Relaxed structures: WCo2Pt

Films of WCo2Pt with (100) faces were cut to different thicknesses. Each has the bulk's composition, and bare surfaces. The in-plane lattice was held at the bulk's, and all atoms relaxed.

The (100) surface of WCo2Pt (I-4m2), 3.7 Å film, spin-polarized, relaxed in r2SCAN:
8
Lattice="3.7075 0 0 0 7.5764 0 0 0 14.8279" pbc="T T F"
Co 1.854 0 6.309
Co 0 1.963 6.374
Pt 0 5.58 6.566
W 1.854 3.822 6.758
W 0 0.034 8.069
Pt 1.854 1.792 8.261
Co 0 3.788 8.519
Co 1.854 5.751 8.454

The (100) surface of WCo2Pt (I-4m2), 3.7 Å film, spin-polarized, relaxed in PBEsol:
8
Lattice="3.6558 0 0 0 7.554 0 0 0 14.8279" pbc="T T F"
Pt 0 5.552 6.234
Co 1.828 0.171 6.551
W 1.828 3.608 6.772
Co 0 2 6.906
Co 1.828 5.777 7.922
W 0 7.384 8.056
Co 0 3.948 8.277
Pt 1.828 1.775 8.594

The (100) surface of WCo2Pt (I-4m2), 5.5 Å film, spin-polarized, relaxed in r2SCAN:
12
Lattice="3.7075 0 0 0 7.5764 0 0 0 16.6558" pbc="T T F"
Co 0 1.98 6.487
W 1.854 3.821 6.538
Pt 0 5.656 6.525
Co 1.854 7.532 6.456
W 0 0.024 8.328
Pt 1.854 1.913 8.328
Co 0 3.764 8.328
Co 1.854 5.568 8.328
W 1.854 3.821 10.118
Pt 0 5.656 10.131
Co 0 1.98 10.168
Co 1.854 7.532 10.2

The (100) surface of WCo2Pt (I-4m2), 5.5 Å film, spin-polarized, relaxed in PBEsol:
12
Lattice="3.6558 0 0 0 7.554 0 0 0 16.6558" pbc="T T F"
W 1.828 3.747 6.542
Pt 0 5.636 6.533
Co 0 2.05 6.563
Co 1.828 7.548 6.589
Pt 1.828 1.891 8.328
Co 0 3.768 8.328
Co 1.828 5.489 8.328
W 0 7.545 8.328
Co 0 2.05 10.092
W 1.828 3.747 10.113
Pt 0 5.636 10.123
Co 1.828 7.548 10.067

The (100) surface of WCo2Pt (I-4m2), 7.3 Å film, spin-polarized, relaxed in r2SCAN:
16
Lattice="3.7075 0 0 0 7.5764 0 0 0 18.4837" pbc="T T F"
Co 1.854 0.081 6.382
Co 0 2.008 6.503
Pt 0 5.627 6.478
W 1.854 3.758 6.561
W 0 7.571 8.207
Co 0 3.77 8.314
Co 1.854 5.595 8.307
Pt 1.854 1.895 8.351
Pt 0 5.684 10.133
Co 0 1.807 10.176
Co 1.854 7.558 10.17
W 1.854 3.783 10.277
W 0 7.546 11.922
Pt 1.854 1.839 12.006
Co 1.854 5.797 11.981
Co 0 3.869 12.101

The (100) surface of WCo2Pt (I-4m2), 7.3 Å film, spin-polarized, relaxed in PBEsol:
16
Lattice="3.6558 0 0 0 7.554 0 0 0 18.4837" pbc="T T F"
Pt 0 5.622 6.462
Co 1.828 0.039 6.591
Co 0 2.023 6.62
W 1.828 3.705 6.605
W 0 0.005 8.194
Co 1.828 5.571 8.24
Co 0 3.79 8.251
Pt 1.828 1.906 8.419
Pt 0 5.683 10.065
Co 1.828 0.013 10.233
Co 0 1.794 10.244
W 1.828 3.782 10.29
Co 0 3.816 11.893
Co 1.828 5.8 11.863
W 0 7.482 11.879
Pt 1.828 1.845 12.022

The (100) surface of WCo2Pt (I-4m2), 9.1 Å film, spin-polarized, relaxed in r2SCAN:
20
Lattice="3.7075 0 0 0 7.5764 0 0 0 20.3116" pbc="T T F"
Co 1.854 0.073 6.371
Co 0 2.008 6.471
W 1.854 3.774 6.544
Pt 0 5.65 6.475
W 0 7.558 8.245
Pt 1.854 1.874 8.31
Co 0 3.767 8.296
Co 1.854 5.612 8.305
Co 0 1.882 10.156
W 1.854 3.789 10.156
Pt 0 5.685 10.156
Co 1.854 7.566 10.156
Pt 1.854 1.874 12.002
Co 0 3.767 12.016
Co 1.854 5.612 12.006
W 0 7.558 12.066
Co 0 2.008 13.84
W 1.854 3.774 13.767
Pt 0 5.65 13.837
Co 1.854 0.073 13.94

The (100) surface of WCo2Pt (I-4m2), 9.1 Å film, spin-polarized, relaxed in PBEsol:
20
Lattice="3.6558 0 0 0 7.554 0 0 0 20.3116" pbc="T T F"
Pt 0 5.62 6.503
Co 1.828 0.013 6.582
Co 0 2.051 6.582
W 1.828 3.723 6.585
W 0 7.544 8.243
Co 0 3.788 8.304
Co 1.828 5.569 8.305
Pt 1.828 1.885 8.362
Co 0 1.894 10.156
W 1.828 3.801 10.156
Pt 0 5.691 10.156
Co 1.828 7.546 10.156
Pt 1.828 1.885 11.95
Co 0 3.788 12.008
Co 1.828 5.569 12.007
W 0 7.544 12.068
Co 1.828 0.013 13.73
Co 0 2.051 13.729
W 1.828 3.723 13.727
Pt 0 5.62 13.808
